W3ZnCd2Al6 (Fmmm)

This crystal was modelled from WZnAl2 (I4/mmm) by replacing 66.7% of the Zn by Cd in an ordered pattern.

How was it computed?
r2SCAN: meta-GGA DFT (our DFT code), gave the structure
PBEsol: plane-wave DFT (our DFT code), relaxed for itself
PET-OMat-S: machine-learned potential, relaxed for itself

Computing times, on virtual CPUs of a shared AMD EPYC server
Method | k-points | One run
r2SCAN (our DFT code) | 7×7×7 | 2.2 min on 1 CPU
r2SCAN (VASP) | 7×7×7 | not given
PBEsol (our DFT code) | 7×7×7 | 90 s on 1 CPU
r2SCAN+SOC (our DFT code) | 7×7×7 | 2.2 min on 2 CPUs
HSE06 (our DFT code) | 7×7×7 | 1.9 min on 8 CPUs
PET-OMat-S | n/a | under 1 s on 1 CPU
One run is the wall time to compute the 12-atom cell from scratch, at fixed geometry with those k-points, plus any analysis of its bands, orbitals and charges, which differs between methods.

The density of states is a broadened average over interpolated bands, and can be 20% or more from the value at the Fermi level itself.

Where are the atoms?
The crystal is orthorhombic (Fmmm). Its primitive cell in extended XYZ format, in Å:
12
Lattice="-1.9438 -1.9438 -4.1598 1.9438 1.9438 -4.1598 3.8794 -7.767 0" pbc="T T T"
Al 3.881 -5.825 -6.24
Al 0.022 -1.966 -6.24
Al 1.916 -3.86 -2.08
Al 3.881 -5.825 -2.08
Al 0.022 -1.966 -2.08
Al 1.916 -3.86 -6.24
Cd 3.902 -3.902 -4.16
Cd 3.859 -7.747 -4.16
Zn -0.003 -3.885 -4.16
W -1.889 -1.999 -4.16
W 1.941 -1.941 -4.16
W 1.883 -5.771 -4.16

What does the calculation predict?
Property | r2SCAN | PBEsol | PET-OMat-S
Formation energy (eV/atom) | 0.056 | 0.063 | 0.093
Volume per atom (Å³) | 15.69 | 15.56 | 16.09
Bulk modulus (GPa) | n/a | 154 | 132
Density of states within 0.4 eV of E_F (states/eV per atom) | 0.11 | 0.17 | n/a
Shear modulus (GPa) | n/a | 94 | 94
Debye temperature from elasticity (K) | n/a | 429 | 430

It has no band gap in r2SCAN, and the states at the Fermi level are mainly W d. It has none in HSE06 either.

What is known of its stability?
At 0 K, r2SCAN finds no imaginary vibration at the zone centre. In r2SCAN it is unstable against its elements.